Magnetic moments of CsNiP3O9 (P-6c2)

The starting structure is that of KZnP3O9 (P-6c2), with Zn replaced by Ni, and K replaced by Cs.

VASP relaxed the atoms and the lattice in PBE+U, with PBE PAW potentials (O, P, Ni_pv, Cs_sv), a 520 eV cutoff, Gaussian smearing of 0.05 eV, U = 6.2 eV on Ni d and 4×4×2 k-points along the computed cell's own vectors. r2SCAN was run once at that geometry, with no U, from the same starting spins. The spins are collinear and spin–orbit coupling is left out, so no moment has an orbital part. An atom's moment is the part within a sphere round it, so the atoms' moments needn't add up to the cell's. In a test, such moments on V to Ni lay typically 0.2 to 0.4 μB from measured ordered moments. In a test, a search of spin orders like the one below ended with antiparallel spins for three in four known antiferromagnets, and with parallel ones for seven in eight ferromagnets.

Computing times, on virtual CPUs of a shared server
Method | k-points | Work | Runs | Total CPU time
PBE+U (VASP) | 4×4×2 | 1 cell of 28 atoms, relaxed | 3 | 49 min
r2SCAN (VASP) | 4×4×2 | 1 cell of 28 atoms, fixed geometry | 1 | 50 min
A total includes any relaxation, mostly from another method's geometry, and further runs for band edges, spin states, other properties or references, whose cells and meshes can differ.

The PBE+U formation energy is against the pure elements, each relaxed by the same method but with no U on Ni. It includes the fitted corrections of Wang et al. (2021) that the Materials Project uses: −0.687 eV for each O and −2.541 eV for each Ni. In a test on known compounds, such values lay typically 0.05 eV per atom from measured enthalpies, and over 0.18 in one case of ten. It doesn't show whether the crystal is stable against other compounds.

Property | Method and value
Net spin moment of the 28-atom cell | PBE+U gives 4.00 μB, r2SCAN gives 4.00 μB
Formation energy | PBE+U gives −2.501 eV/atom
Volume | PBE+U gives 14.66 Å³ per atom

In PBE+U the state given has parallel spins, and a gap at the computed k-points. Its spins started with sizes of 3 μB on Ni. The crystal was first relaxed from a start with parallel spins, and one other pattern of signs was then tried at that geometry. The first state is the one given. The other had antiparallel spins that cancel, and lay within 1 meV per atom of Ni of it, above or below. So small a difference leaves the true order open. The relaxation kept the symmetry of the atoms and their starting spins. Any distortions of under 0.02 Å were then averaged out.

The crystal is hexagonal, P-6c2 (No. 188), with a = 6.880 Å, c = 10.016 Å. These and the sites are of the conventional cell, and the computed one has 28 atoms.

Element | Site | Position | Spin moment in PBE+U (μB) | Spin moment in r2SCAN (μB)
O | 12l | 0.6360, 0.0709, 0.1213 | 0.02 | 0.03
O | 6k | 0.1596, 0.4288, 1/4 | 0.00 | 0.00
P | 6k | 0.0499, 0.5893, 1/4 | 0.01 | 0.01
Ni | 2e | 2/3, 1/3, 0 | 1.85 | 1.77
Cs | 2a | 0, 0, 0 | 0.00 | 0.00